Relaxed structures: HfZrSiGe

In HfZrSiGe, every Ge atom was replaced by Pd or Ta. Each began in the structure of HfZrSiGe, and the atoms and the lattice relaxed within its symmetry.

HfZrSiGe (Pm), relaxed in rev-vdW-DF2 (CP2K):
{"group": "Pm", "cell": {"a": 5.346, "b": 3.799, "c": 7.573, "beta": 110.41}, "sites": [["Ge", "1a", 0.5171, 0, 0.7014], ["Ge", "1b", 0.8801, 0.5, 0.7955], ["Hf", "1a", 0.9804, 0, 0.5626], ["Hf", "1b", 0.4023, 0.5, 0.4182], ["Si", "1a", 0.5405, 0, 0.2119], ["Si", "1b", 0.8596, 0.5, 0.2919], ["Zr", "1a", 0.9948, 0, 0.082], ["Zr", "1b", 0.4191, 0.5, 0.9365]]}

HfZrSiPd (Pm), relaxed in PBEsol (VASP):
{"group": "Pm", "cell": {"a": 5.196, "b": 3.877, "c": 7.475, "beta": 107.99}, "sites": [["Hf", "1a", 0.9786, 0, 0.5606], ["Hf", "1b", 0.3977, 0.5, 0.4264], ["Pd", "1a", 0.5156, 0, 0.7062], ["Pd", "1b", 0.8784, 0.5, 0.7845], ["Si", "1a", 0.5467, 0, 0.2179], ["Si", "1b", 0.8541, 0.5, 0.2868], ["Zr", "1a", 0.0005, 0, 0.0763], ["Zr", "1b", 0.4223, 0.5, 0.9413]]}

HfZrSiPd (Pm), relaxed in rev-vdW-DF2 (CP2K):
{"group": "Pm", "cell": {"a": 5.236, "b": 3.901, "c": 7.54, "beta": 108.03}, "sites": [["Hf", "1a", 0.9759, 0, 0.5605], ["Hf", "1b", 0.3988, 0.5, 0.4259], ["Pd", "1a", 0.5116, 0, 0.7061], ["Pd", "1b", 0.8813, 0.5, 0.7857], ["Si", "1a", 0.544, 0, 0.2169], ["Si", "1b", 0.8579, 0.5, 0.2873], ["Zr", "1a", 0.0001, 0, 0.076], ["Zr", "1b", 0.4244, 0.5, 0.9416]]}

HfZrSiTa (Pm), relaxed in PBEsol (VASP):
{"group": "Pm", "cell": {"a": 4.929, "b": 3.567, "c": 8.565, "beta": 96.09}, "sites": [["Hf", "1a", 0.8915, 0, 0.5096], ["Hf", "1b", 0.3697, 0.5, 0.4353], ["Si", "1a", 0.5376, 0, 0.2287], ["Si", "1b", 0.8633, 0.5, 0.2743], ["Ta", "1a", 0.424, 0, 0.7237], ["Ta", "1b", 0.9698, 0.5, 0.7712], ["Zr", "1a", 0.0307, 0, 0.0664], ["Zr", "1b", 0.5074, 0.5, 0.9908]]}

HfZrSiTa (Pm), relaxed in rev-vdW-DF2 (CP2K):
{"group": "Pm", "cell": {"a": 4.971, "b": 3.599, "c": 8.612, "beta": 96.33}, "sites": [["Hf", "1a", 0.8923, 0, 0.51], ["Hf", "1b", 0.3704, 0.5, 0.4343], ["Si", "1a", 0.5368, 0, 0.2283], ["Si", "1b", 0.8653, 0.5, 0.2745], ["Ta", "1a", 0.4223, 0, 0.7239], ["Ta", "1b", 0.9697, 0.5, 0.7724], ["Zr", "1a", 0.0304, 0, 0.0663], ["Zr", "1b", 0.5069, 0.5, 0.9903]]}

HfZrSiPd (Pm), held on the lattice of HfZrSiGe, relaxed in r2SCAN (VASP):
{"group": "Pm", "cell": {"a": 5.32, "b": 3.783, "c": 7.547, "beta": 110.48}, "sites": [["Hf", "1a", 0.9865, 0, 0.5633], ["Hf", "1b", 0.4008, 0.5, 0.4214], ["Pd", "1a", 0.5145, 0, 0.7064], ["Pd", "1b", 0.8796, 0.5, 0.7838], ["Si", "1a", 0.5475, 0, 0.2166], ["Si", "1b", 0.8536, 0.5, 0.2886], ["Zr", "1a", 0.9975, 0, 0.0815], ["Zr", "1b", 0.4141, 0.5, 0.9384]]}

HfZrSiPd (Pm), held on the lattice of HfZrSiGe, relaxed in PBEsol (VASP):
{"group": "Pm", "cell": {"a": 5.292, "b": 3.77, "c": 7.475, "beta": 110.45}, "sites": [["Hf", "1a", 0.9879, 0, 0.5651], ["Hf", "1b", 0.4003, 0.5, 0.4232], ["Pd", "1a", 0.5167, 0, 0.7071], ["Pd", "1b", 0.8779, 0.5, 0.7843], ["Si", "1a", 0.5466, 0, 0.2162], ["Si", "1b", 0.8539, 0.5, 0.288], ["Zr", "1a", 0.9976, 0, 0.0793], ["Zr", "1b", 0.413, 0.5, 0.9368]]}

HfZrSiPd (Pm), held on the lattice of HfZrSiGe, relaxed in rev-vdW-DF2 (CP2K):
{"group": "Pm", "cell": {"a": 5.346, "b": 3.799, "c": 7.573, "beta": 110.41}, "sites": [["Hf", "1a", 0.9849, 0, 0.5646], ["Hf", "1b", 0.4015, 0.5, 0.4232], ["Pd", "1a", 0.5126, 0, 0.7071], ["Pd", "1b", 0.8808, 0.5, 0.7849], ["Si", "1a", 0.5438, 0, 0.2156], ["Si", "1b", 0.8577, 0.5, 0.2882], ["Zr", "1a", 0.9973, 0, 0.0788], ["Zr", "1b", 0.4155, 0.5, 0.9377]]}
